Computed properties of Ca4Zn2NiRu3 (Cm)

This crystal was built from Ca2MgNi2 (Immm) by replacing Mg by Zn, then replacing 75% of the Ni by Ru in an ordered pattern.

The DFT code relaxed the cell in r2SCAN, with the DFT code's soft PAW datasets, plane waves to 500 eV, Gaussian smearing of 0.1 eV. A copy was also relaxed with the hybrid HISS, PBEsol and the machine-learned potential PET-OMat-S.

Computing times, on virtual CPUs of a shared AMD EPYC server
Method | k-points | One run
r2SCAN | 6×6×5 | 2.6 min on 1 CPU
PBEsol | 6×6×5 | 86 s on 1 CPU
HISS | 6×6×5 | 2.4 min on 8 CPUs
PET-OMat-S | n/a | under 1 s on 1 CPU
One run is the wall time to compute the 10-atom cell from scratch, at fixed geometry with those k-points, plus any analysis of its bands, orbitals and charges, which differs between methods.

The properties listed below are for a state with no moment on Ni. HISS tends to make a metal's bands too wide and its moments too large, so a GGA is often nearer to measurement. HISS is a doubly range-separated hybrid on PBE, with exact exchange only at middle range. The density of states is a broadened average over interpolated bands, and can be 20% or more from the value at the Fermi level itself.

Monoclinic, Cm (No. 8), with a = 6.645 Å, b = 9.218 Å, c = 6.631 Å, β = 96.0°
Zn 2a (0.746, 0, 0.747), 2a (0.253, 0, 0.254)
Ca 4b (0.001, 0.304, 0.001), 4b (0.497, 0.304, 0.500)
Ru 2a (0.875, 0, 0.127), 2a (0.371, 0, 0.629), 2a (0.129, 0, 0.869)
Ni 2a (0.629, 0, 0.371)

At 0 K, r2SCAN finds no imaginary vibration at the zone centre. Its r2SCAN energy of mixing from Ca2ZnNi2 and Ca2ZnRu2 in the Immm structure is +30 meV/atom.

Property | r2SCAN | HISS | PBEsol | PET-OMat-S
Formation energy (eV/atom) | −0.099 | n/a | −0.043 | −0.084
Volume per atom (Å³) | 20.20 | 20.48 | 19.68 | 20.55
Bulk modulus (GPa) | n/a | n/a | 81 | 71
Density of states within 0.4 eV of E_F (states/eV per atom) | 0.56 | 0.34 | 0.63 | n/a
Shear modulus (GPa) | n/a | n/a | 37 | 34
Debye temperature from elasticity (K) | n/a | n/a | 320 | 309

It has no band gap in r2SCAN. It has none in HISS either.